Computed properties of Pb4HgSe5 (C2/m)

Pb4HgSe5 was derived from Sn4HgSe5 (C2/m) by replacing Sn by Pb.

The geometry is from r2SCAN (VASP, 450 eV cutoff) under symmetry constraints. Single-point runs followed with the hybrid HSE06 (VASP). Values from PBEsol (VASP) follow a separate relaxation.

Computing times, on virtual CPUs of a shared Intel Xeon server
Method | k-points | One run
r2SCAN (VASP) | 7×7×7 | not given
r2SCAN (GPAW) | 7×7×7 | 32 min on 8 CPUs
PBEsol (VASP) | 7×7×7 | not given
HSE06 (VASP) | 4×4×4 | not given
One run is the wall time to compute the 10-atom cell from scratch, at fixed geometry with those k-points, plus any analysis of its bands, orbitals and charges, which differs between methods.

A machine-learned potential finds that this structure, once disturbed, distorts and gains at least 12 meV per atom. Spin-orbit coupling is left out of the properties listed below, though the crystal holds Hg and Pb.

The crystal is monoclinic (C2/m). Its primitive cell in extended XYZ format, in Å:
10
Lattice="0 -4.2804 0 -7.1516 2.1402 0.0284 -2.2303 2.1402 -9.2683" pbc="T T T"
Se -4.691 2.14 -4.62
Se -7.892 0 -6.448
Se -1.49 0 -2.792
Se -3.957 0 -8.46
Se -5.425 0 -0.78
Pb -3.339 -2.14 -1.812
Pb -6.043 2.14 -7.428
Pb -6.644 0 -3.672
Pb -2.738 0 -5.568
Hg 0 0 0

Hg has 6 Se at 2.87 to 3.16 Å; Pb has 6 Se at 2.99 to 3.16 Å.

Property | r2SCAN | HSE06 | PBEsol
Band gap (eV) | 0.37 | 0.63 | 0.06
Formation energy (eV/atom) | −0.551 | n/a | −0.436
Volume per atom (Å³) | 28.40 | n/a | 27.30
Harmonic-mean electron mass (m_e) | 0.155 | n/a | n/a
Harmonic-mean hole mass (m_e) | 0.24 | n/a | n/a

In r2SCAN the gap is indirect; the valence edge is mainly Se p and Pb s; the conduction edge is mainly Hg s and Pb p.

At 0 K, the machine-learned potential MACE-MPA-0 finds it unstable, with imaginary vibration at the zone centre (down to 53i cm⁻¹).